Relaxed structures: Hf2SnSiO8

In Hf2SnSiO8, a fraction x of the Si atoms was replaced by Ge. Every composition used one cell of 24 atoms with 2 of these sites, and the atoms and the lattice relaxed.

Hf2SnGeO8 (I-4m2), relaxed in PBEsol:
{"group": "I-4m2", "cell": {"a": 6.726, "c": 6.519}, "sites": [["Ge", "2b", 0, 0, 0.5], ["Hf", "2a", 0, 0, 0], ["Hf", "2d", 0, 0.5, 0.75], ["O", "8i", 0, 0.1852, 0.6918], ["O", "8i", 0, 0.3073, 0.0318], ["Sn", "2c", 0, 0.5, 0.25]]}
